Relaxed structures from a DFT study of interstitial As in ZrO2 (P21/c)

They can include metastable forms and reference structures, such as a clean host or a free molecule. Learned potentials proposed many of the starting structures, and made any amorphous part.

A periodic cell (AsO48Zr24, net moment 1 μB), relaxed in DD-RSH-CAM:
73
Lattice="6.0144 -5.2253 -5.2696 6.0144 5.2253 -5.2696 3.4302 0 10.5104" pbc="T T T"
O 8.523 0.892 -7.148
Zr 10.208 -0.199 -6.747
Zr 7.333 -2.799 -6.384
Zr 7.316 2.334 -6.379
O 9.022 -1.635 -5.997
O 10.957 1.291 -5.379
O 6.242 -1.294 -5.167
O 11.396 -1.218 -5.115
O 6.078 3.851 -5.07
O 8.177 1.633 -4.551
O 8.135 -3.421 -4.455
Zr 9.881 -2.339 -4.17
Zr 9.867 2.796 -4.164
Zr 6.993 0.196 -3.802
Zr 12.119 0.227 -3.731
O 8.675 -0.895 -3.4
O 8.431 3.971 -3.142
O 5.466 1.337 -2.841
O 10.557 1.347 -2.774
O 5.289 -3.862 -2.714
O 5.893 -1.362 -2.562
O 10.967 -1.337 -2.514
O 5.717 3.885 -2.437
O 2.749 1.25 -2.134
O 7.687 -4.334 -1.88
O 7.75 0.934 -1.888
O 12.875 0.931 -1.857
Zr 4.433 -0.106 -1.678
Zr 9.409 -0.224 -1.527
Zr 14.543 -0.235 -1.49
Zr 6.499 -2.832 -1.111
Zr 6.612 2.433 -1.123
O 3.05 -1.813 -0.824
O 8.208 -1.709 -0.794
O 8.177 3.631 -0.622
O 10.109 1.277 -0.156
O 5.109 1.374 -0.209
As 2.596 -0.006 -0.009
O 5.43 -1.279 0.073
O 10.52 -1.28 0.119
O 7.292 -3.543 0.753
O 7.357 1.687 0.753
O 12.421 1.706 0.757
Zr 8.972 -2.4 1.08
Zr 8.991 2.858 1.14
Zr 6.086 0.233 1.453
Zr 11.219 0.221 1.489
Zr 0.735 0.107 1.673
O 7.754 -0.934 1.82
O 12.878 -0.937 1.85
O 7.772 4.3 1.923
O 4.498 1.331 2.436
O 9.69 -3.903 2.507
O 9.661 1.333 2.477
O 4.923 -1.325 2.724
O 10.072 -1.35 2.738
O 10.118 3.892 2.796
O 6.843 0.922 3.311
Zr 3.381 -0.25 3.738
Zr 8.51 -0.23 3.694
Zr 5.624 2.365 4.093
Zr 5.643 -2.829 4.152
O 7.322 -1.685 4.48
O 7.258 3.536 4.479
O 9.233 1.214 5.078
O 4.066 1.271 5.115
O 9.189 -3.95 5.158
O 4.536 -1.274 5.387
O 6.438 1.594 5.857
Zr 8.115 -2.397 6.343
Zr 8.004 2.793 6.355
Zr 5.218 0.248 6.764
O 6.929 -0.892 7.113

A periodic cell (AsO48Zr24, charge -1), relaxed in r2SCAN:
73
Lattice="6.0144 -5.2253 -5.2696 6.0144 5.2253 -5.2696 3.4302 0 10.5104" pbc="T T T"
O 8.279 0.469 -6.954
Zr 10.228 -0.295 -6.742
Zr 7.343 -2.847 -6.394
O 9.158 -1.875 -6.108
O 11.056 1.072 -5.293
O 6.303 -1.273 -5.205
O 11.435 -1.358 -5.122
O 6.206 3.951 -5.126
O 8.118 -3.514 -4.468
O 8.1 1.814 -4.478
Zr 9.847 -2.425 -4.165
Zr 9.842 2.852 -4.187
Zr 6.961 0.214 -3.783
Zr 12.093 0.18 -3.719
O 8.723 -0.823 -3.528
O 5.351 -3.905 -2.761
O 5.411 1.42 -2.759
O 10.5 1.372 -2.743
O 6.006 -1.257 -2.592
O 10.988 -1.338 -2.522
O 5.822 3.907 -2.483
O 2.582 0.991 -1.946
O 7.686 -4.316 -1.823
O 12.821 0.848 -1.803
O 7.709 0.901 -1.846
As 3.628 -2.567 -1.673
Zr 4.347 -0.061 -1.635
Zr 9.406 -0.2 -1.539
Zr 14.57 -0.196 -1.548
Zr 6.441 -2.807 -1.087
Zr 6.531 2.424 -1.096
O 8.222 -1.727 -0.847
O 8.239 3.511 -0.788
O 2.815 -1.195 -0.617
O 4.969 1.262 -0.119
O 10.052 1.282 -0.12
O 5.442 -1.255 0.137
O 10.555 -1.247 0.083
O 7.245 -3.457 0.839
O 12.383 1.742 0.8
O 7.272 1.752 0.828
Zr 8.967 -2.4 1.068
Zr 9.008 2.842 1.101
Zr 6.082 0.22 1.523
Zr 11.207 0.188 1.539
Zr 0.921 0.218 1.554
O 7.81 -0.843 1.785
O 12.982 -0.815 1.768
O 7.828 4.367 1.798
O 2.61 -0.922 1.915
O 9.622 -3.904 2.499
O 4.492 1.344 2.508
O 9.61 1.364 2.517
O 10.077 -1.412 2.682
O 4.981 -1.329 2.741
O 10.148 3.902 2.723
O 6.802 0.846 3.473
Zr 3.394 -0.21 3.735
Zr 8.552 -0.243 3.716
Zr 5.617 -2.836 4.143
Zr 5.641 2.414 4.139
Zr 10.642 2.404 4.178
O 7.384 -1.791 4.38
O 7.393 3.462 4.385
O 9.222 -3.958 5.133
O 4.056 1.278 5.136
O 9.153 1.235 5.159
O 4.569 -1.261 5.366
O 6.319 1.876 6.06
Zr 8.1 -2.341 6.328
Zr 8.094 2.852 6.359
Zr 5.223 0.263 6.738
O 7.089 -0.583 6.812

A periodic cell (AsO48Zr24, charge +4, atomic moments summing to 0.8 μB), relaxed in r2SCAN:
73
Lattice="6.0144 -5.2253 -5.2696 6.0144 5.2253 -5.2696 3.4302 0 10.5104" pbc="T T T"
O 8.471 0.873 -7.055
Zr 10.195 -0.199 -6.811
Zr 7.306 -2.846 -6.364
Zr 7.33 2.408 -6.361
O 9.026 -1.739 -6.095
O 10.9 1.33 -5.371
O 6.221 -1.27 -5.183
O 11.376 -1.248 -5.197
O 6.255 3.94 -5.164
O 7.996 -3.423 -4.402
O 7.987 1.783 -4.321
Zr 9.727 -2.36 -4.193
Zr 9.673 2.746 -4.116
Zr 6.835 0.129 -3.752
Zr 12.126 0.213 -3.789
O 8.67 -0.764 -3.467
O 5.279 -3.913 -2.761
O 10.517 1.328 -2.769
O 5.33 1.335 -2.722
O 5.803 -1.393 -2.569
O 11.045 -1.387 -2.579
O 5.773 3.88 -2.546
O 7.559 -4.429 -1.776
O 2.476 0.83 -1.78
O 12.804 0.829 -1.847
Zr 9.654 -0.202 -1.666
O 7.537 0.714 -1.68
Zr 4.212 -0.169 -1.567
Zr 14.537 -0.253 -1.539
Zr 6.396 -2.918 -1.181
Zr 6.318 2.481 -1.115
O 8.213 -1.784 -0.9
O 8.136 3.368 -0.82
O 3.217 -1.779 -0.743
O 10.069 1.249 -0.146
O 5.884 -0.923 -0.042
As 7.585 -0.204 -0.047
O 4.773 1.328 -0.028
O 10.524 -1.306 0.078
O 7.199 1.465 0.74
O 7.247 -3.484 0.778
O 12.356 1.748 0.798
Zr 9.036 -2.564 1.129
Zr 9.003 2.793 1.098
Zr 0.858 0.201 1.5
Zr 11.188 0.198 1.507
O 7.726 -0.879 1.677
O 12.896 -0.88 1.802
O 2.635 -0.819 1.82
Zr 5.68 0.29 1.797
O 7.786 4.278 1.772
O 9.618 -3.946 2.53
O 9.586 1.316 2.495
O 4.884 -1.356 2.735
O 10.034 -1.38 2.709
O 4.275 1.416 2.657
O 10.126 3.832 2.73
O 6.747 0.882 3.421
Zr 8.547 -0.196 3.721
Zr 3.242 -0.272 3.811
Zr 5.654 -2.839 4.158
Zr 5.606 2.407 4.239
O 7.338 -1.724 4.382
O 7.342 3.462 4.456
O 9.153 -3.977 5.126
O 9.193 1.252 5.123
O 4.012 1.217 5.202
O 4.475 -1.31 5.37
O 6.351 1.724 6.103
Zr 8.087 -2.426 6.332
Zr 8.085 2.829 6.351
Zr 5.188 0.158 6.795
O 6.924 -0.875 7.067

A periodic cell (AsO48Zr24, charge -2, atomic moments summing to 0.7 μB), relaxed in r2SCAN:
73
Lattice="6.0144 -5.2253 -5.2696 6.0144 5.2253 -5.2696 3.4302 0 10.5104" pbc="T T T"
O 8.281 0.482 -6.945
Zr 10.272 -0.256 -6.796
Zr 7.372 -2.829 -6.412
Zr 7.2 2.463 -6.297
O 9.178 -1.836 -6.109
O 11.064 1.126 -5.327
O 6.312 -1.283 -5.195
O 11.448 -1.325 -5.137
O 6.154 3.94 -5.116
O 8.157 -3.49 -4.481
O 8.061 1.791 -4.462
Zr 9.809 2.862 -4.3
Zr 9.869 -2.401 -4.173
Zr 6.922 0.203 -3.764
Zr 12.089 0.21 -3.746
O 8.71 -0.828 -3.514
O 5.575 -3.98 -2.865
O 10.504 1.365 -2.76
O 5.383 1.367 -2.733
O 5.98 -1.302 -2.58
O 10.997 -1.337 -2.53
O 5.834 3.858 -2.496
O 2.592 1.009 -1.964
O 12.839 0.888 -1.858
O 7.788 -4.323 -1.845
As 3.528 -2.716 -1.794
O 7.709 0.895 -1.835
Zr 4.266 -0.166 -1.563
Zr 9.419 -0.194 -1.557
Zr 14.554 -0.186 -1.552
Zr 6.495 -2.848 -1.166
Zr 6.518 2.4 -1.098
O 8.244 -1.738 -0.869
O 8.214 3.523 -0.717
O 2.722 -0.952 -0.329
O 4.967 1.256 -0.114
O 10.056 1.284 -0.121
O 5.459 -1.275 0.095
O 10.562 -1.244 0.084
O 12.434 1.659 0.721
O 7.285 -3.492 0.784
O 7.272 1.729 0.836
Zr 8.98 -2.403 1.056
Zr 8.987 2.843 1.12
Zr 1.087 0.14 1.466
Zr 6.076 0.198 1.514
Zr 11.201 0.203 1.536
O 7.816 -0.863 1.783
O 12.965 -0.838 1.779
O 7.796 4.349 1.821
O 2.603 -1.084 2.08
O 9.635 -3.89 2.468
O 4.504 1.336 2.497
O 9.61 1.371 2.525
O 10.091 -1.397 2.68
O 5.026 -1.322 2.734
O 10.115 3.937 2.738
O 6.819 0.849 3.461
Zr 8.559 -0.248 3.726
Zr 3.432 -0.251 3.769
Zr 5.624 -2.839 4.126
Zr 5.649 2.403 4.124
O 7.393 -1.786 4.394
O 7.371 3.48 4.398
O 9.27 -3.958 5.067
O 4.086 1.272 5.136
O 9.124 1.221 5.177
O 4.58 -1.289 5.38
O 6.334 1.844 6.044
Zr 8.145 -2.425 6.337
Zr 8.088 2.826 6.39
Zr 5.239 0.248 6.744
O 7.072 -0.66 6.862
